Relaxed structures: Ge3Sn2C3

Hydrostatic pressure was applied to Ge3Sn2C3. The atoms and the lattice relaxed at each pressure.

Ge3Sn2C3 (P3m1), unstable to distortion according to a learned potential, relaxed in rev-vdW-DF2 (Quantum ESPRESSO):
{"group": "P3m1", "cell": {"a": 2.997, "c": 16.753}, "sites": [["C", "1a", 0, 0, 0.3934], ["C", "1b", "1/3", "2/3", 0.3659], ["C", "1c", "2/3", "1/3", 0.8398], ["Ge", "1a", 0, 0, 0.5167], ["Ge", "1a", 0, 0, 0.8849], ["Ge", "1b", "1/3", "2/3", 0.2424], ["Sn", "1a", 0, 0, 0.0496], ["Sn", "1c", "2/3", "1/3", 0.7074]]}

Ge3Sn2C3 (P3m1), at 2 GPa, relaxed in rev-vdW-DF2 (Quantum ESPRESSO):
{"group": "P3m1", "cell": {"a": 2.976, "c": 16.502}, "sites": [["C", "1a", 0, 0, 0.3932], ["C", "1b", "1/3", "2/3", 0.3656], ["C", "1c", "2/3", "1/3", 0.8393], ["Ge", "1a", 0, 0, 0.5181], ["Ge", "1a", 0, 0, 0.8859], ["Ge", "1b", "1/3", "2/3", 0.2406], ["Sn", "1a", 0, 0, 0.052], ["Sn", "1c", "2/3", "1/3", 0.7053]]}

Ge3Sn2C3 (P3m1), at 4 GPa, relaxed in rev-vdW-DF2 (Quantum ESPRESSO):
{"group": "P3m1", "cell": {"a": 2.958, "c": 16.32}, "sites": [["C", "1a", 0, 0, 0.3932], ["C", "1b", "1/3", "2/3", 0.3656], ["C", "1c", "2/3", "1/3", 0.8387], ["Ge", "1a", 0, 0, 0.5191], ["Ge", "1a", 0, 0, 0.8865], ["Ge", "1b", "1/3", "2/3", 0.2395], ["Sn", "1a", 0, 0, 0.0534], ["Sn", "1c", "2/3", "1/3", 0.7039]]}

Ge3Sn2C3 (P3m1), at 6 GPa, relaxed in rev-vdW-DF2 (Quantum ESPRESSO):
{"group": "P3m1", "cell": {"a": 2.941, "c": 16.174}, "sites": [["C", "1a", 0, 0, 0.3932], ["C", "1b", "1/3", "2/3", 0.3656], ["C", "1c", "2/3", "1/3", 0.8384], ["Ge", "1a", 0, 0, 0.5199], ["Ge", "1a", 0, 0, 0.8871], ["Ge", "1b", "1/3", "2/3", 0.2386], ["Sn", "1a", 0, 0, 0.0544], ["Sn", "1c", "2/3", "1/3", 0.7028]]}
